Computed properties of Ir2AgCu4 (R3m)

This crystal was built from Pt2AgCu4 (R3m; itself made from Cu by substitution) by replacing Pt by Ir.

We optimised the atoms and lattice with plane-wave r2SCAN in VASP, keeping the symmetry. For comparison we relaxed it with the machine-learned potential SevenNet-0.

Computing times, on virtual CPUs of a shared Intel Xeon server
Method | k-points | One run
r2SCAN (VASP) | 15×15×15 | 4.3 min on 16 CPUs
SevenNet-0 | n/a | under 1 s on 1 CPU
One run is the wall time to compute the 7-atom cell from scratch, at fixed geometry with those k-points, plus any analysis of its bands, orbitals and charges, which differs between methods.

The density of states is a broadened average over interpolated bands, and can be 20% or more from the value at the Fermi level itself.

The crystal is trigonal (R3m). Its primitive cell in extended XYZ format, in Å:
7
Lattice="1.3351 2.3124 0 -1.3351 2.3124 0 0 -1.5416 15.0806" pbc="T T T"
Cu 0 1.542 10.597
Cu 0 3.083 8.621
Cu 0 1.542 4.338
Cu 0 3.083 2.365
Ag 0 0 0.116
Ir 0 0 12.724
Ir 0 0 6.481

Property | r2SCAN | SevenNet-0
Formation energy (eV/atom) | 0.112 | 0.144
Volume per atom (Å³) | 13.30 | 13.74
Bulk modulus (GPa) | n/a | 157
Density of states at E_F (states/eV per atom) | 0.60 | n/a

It has no band gap in r2SCAN, and the states at the Fermi level are mainly Ir d and Cu d.

At 0 K, SevenNet-0 finds no imaginary vibration at the zone centre. In r2SCAN it is unstable against its elements.